Relaxed structures: Ag2CuPSe4

In Ag2CuPSe4, a fraction x of the Ag atoms was replaced by Au. Every composition used one cell of 8 atoms with 2 of these sites, and the atoms and the lattice relaxed.

Ag2CuPSe4 (I-4), relaxed in LDA (VASP):
{"group": "I-4", "cell": {"a": 5.763, "c": 10.597}, "sites": [["Ag", "2a", 0, 0, 0], ["Ag", "2d", 0, 0.5, 0.75], ["Cu", "2b", 0, 0, 0.5], ["P", "2c", 0, 0.5, 0.25], ["Se", "8g", 0.2102, 0.2596, 0.3741]]}

Ag2CuPSe4 (I-4), relaxed in MS-PBEl (VASP):
{"group": "I-4", "cell": {"a": 5.933, "c": 10.721}, "sites": [["Ag", "2a", 0, 0, 0], ["Ag", "2d", 0, 0.5, 0.75], ["Cu", "2b", 0, 0, 0.5], ["P", "2c", 0, 0.5, 0.25], ["Se", "8g", 0.2033, 0.2648, 0.3728]]}

AgAuCuPSe4 (I-4), unstable to distortion according to a learned potential, relaxed in PBEsol (our DFT code):
{"group": "I-4", "cell": {"a": 5.815, "c": 10.67}, "sites": [["Ag", "2d", 0, 0.5, 0.75], ["Au", "2a", 0, 0, 0], ["Cu", "2b", 0, 0, 0.5], ["P", "2c", 0, 0.5, 0.25], ["Se", "8g", 0.2112, 0.2613, 0.3746]]}

AgAuCuPSe4 (I-4), unstable to distortion according to a learned potential, relaxed in LDA (VASP):
{"group": "I-4", "cell": {"a": 5.751, "c": 10.639}, "sites": [["Ag", "2d", 0, 0.5, 0.75], ["Au", "2a", 0, 0, 0], ["Cu", "2b", 0, 0, 0.5], ["P", "2c", 0, 0.5, 0.25], ["Se", "8g", 0.2128, 0.259, 0.3747]]}

AgAuCuPSe4 (I-4), unstable to distortion according to a learned potential, relaxed in MS-PBEl (VASP):
{"group": "I-4", "cell": {"a": 5.891, "c": 10.727}, "sites": [["Ag", "2d", 0, 0.5, 0.75], ["Au", "2a", 0, 0, 0], ["Cu", "2b", 0, 0, 0.5], ["P", "2c", 0, 0.5, 0.25], ["Se", "8g", 0.2091, 0.2665, 0.3747]]}

AgAuCuPSe4 (I-4), unstable to distortion according to a learned potential, relaxed in SCAN0 (VASP):
{"group": "I-4", "cell": {"a": 5.878, "c": 10.501}, "sites": [["Ag", "2d", 0, 0.5, 0.75], ["Au", "2a", 0, 0, 0], ["Cu", "2b", 0, 0, 0.5], ["P", "2c", 0, 0.5, 0.25], ["Se", "8g", 0.2054, 0.2712, 0.3729]]}

AgAuCuPSe4 (I-4), unstable to distortion according to a learned potential, relaxed in HSE06 (VASP):
{"group": "I-4", "cell": {"a": 5.918, "c": 10.672}, "sites": [["Ag", "2d", 0, 0.5, 0.75], ["Au", "2a", 0, 0, 0], ["Cu", "2b", 0, 0, 0.5], ["P", "2c", 0, 0.5, 0.25], ["Se", "8g", 0.2052, 0.2709, 0.3722]]}

Au2CuPSe4 (I-4), unstable to distortion according to a learned potential, relaxed in PBEsol (our DFT code):
{"group": "I-4", "cell": {"a": 5.761, "c": 10.838}, "sites": [["Au", "2a", 0, 0, 0], ["Au", "2d", 0, 0.5, 0.75], ["Cu", "2b", 0, 0, 0.5], ["P", "2c", 0, 0.5, 0.25], ["Se", "8g", 0.2154, 0.2573, 0.3738]]}

Au2CuPSe4 (I-4), unstable to distortion according to a learned potential, relaxed in LDA (VASP):
{"group": "I-4", "cell": {"a": 5.712, "c": 10.786}, "sites": [["Au", "2a", 0, 0, 0], ["Au", "2d", 0, 0.5, 0.75], ["Cu", "2b", 0, 0, 0.5], ["P", "2c", 0, 0.5, 0.25], ["Se", "8g", 0.2163, 0.2557, 0.3744]]}

Au2CuPSe4 (I-4), unstable to distortion according to a learned potential, relaxed in MS-PBEl (VASP):
{"group": "I-4", "cell": {"a": 5.782, "c": 10.988}, "sites": [["Au", "2a", 0, 0, 0], ["Au", "2d", 0, 0.5, 0.75], ["Cu", "2b", 0, 0, 0.5], ["P", "2c", 0, 0.5, 0.25], ["Se", "8g", 0.2158, 0.2603, 0.3726]]}

Au2CuPSe4 (I-4), unstable to distortion according to a learned potential, relaxed in HSE06 (VASP):
{"group": "I-4", "cell": {"a": 5.804, "c": 10.945}, "sites": [["Au", "2a", 0, 0, 0], ["Au", "2d", 0, 0.5, 0.75], ["Cu", "2b", 0, 0, 0.5], ["P", "2c", 0, 0.5, 0.25], ["Se", "8g", 0.2095, 0.2667, 0.3701]]}
